Crystal record: TiNiAl2 (I4/mmm)

TiNiAl2 was derived from TiCoAl2 (I4/mmm; itself made from TiAl3 by substitution) by replacing Co by Ni.

How was it computed?
We optimised the atoms and lattice with plane-wave PBE in our DFT code, keeping the symmetry. We then ran PBEsol (VASP) and all-electron WC (FLEUR) on the result. For comparison we relaxed it with the machine-learned potential SevenNet-0.

Computing times, on virtual CPUs of a shared Intel Xeon (Granite Rapids) server
Method | k-points | One run
PBE (our DFT code) | 12×12×12 | 2.3 min on 1 CPU
PBEsol (VASP) | 12×12×12 | not given
WC (FLEUR) | 12×12×12 | not given
SevenNet-0 | n/a | under 1 s on 1 CPU
One run is the wall time to compute the 4-atom cell from scratch, at fixed geometry with those k-points, plus any analysis of its bands, orbitals and charges, which differs between methods.

The relaxed crystal lies within 0.1 Å of the higher symmetry Fm-3m. In a test of crystals so near a higher symmetry, about one in twenty had stopped over 1 meV per atom short of its minimum. The density of states is a broadened average over interpolated bands, and can be 20% or more from the value at the Fermi level itself. The Fermi velocity is from interpolated bands, which at times puts it 10 to 20% too low. Bulk TiNiAl2 was computed with parallel spins. At its relaxed geometry under PBE, the lower of two antiparallel starts ends within 15 meV per magnetic atom, so the true order is left open.

Where are the atoms?
The crystal is tetragonal, I4/mmm (No. 139), with a = 4.318 Å, c = 6.091 Å. Its sites are Al 4d (0, 1/2, 1/4); Ti 2a (0, 0, 0); Ni 2b (0, 0, 1/2).

What does the calculation predict?
Formation energy (eV/atom): PBE gives −0.318, SevenNet-0 gives −0.346
Spin moment per atom (μB): PBE gives 0.26, PBEsol gives 0.05, WC gives 0.20
Volume per atom (Å³): PBE gives 14.20, SevenNet-0 gives 14.20
Density of states at E_F (states/eV per atom): PBE gives 1.04, PBEsol gives 1.07, WC gives 1.06
Mean Fermi velocity (10⁵ m/s): PBE gives 2.3, PBEsol gives 2.2, WC gives 2.2

It has no band gap in PBE, and the states at the Fermi level are mainly Ti d. The force field EAM has no result, as it relaxes the crystal to another structure.

What is known of its stability?
At 0 K, SevenNet-0 finds it unstable, with imaginary vibration at the zone centre (down to 93i cm⁻¹).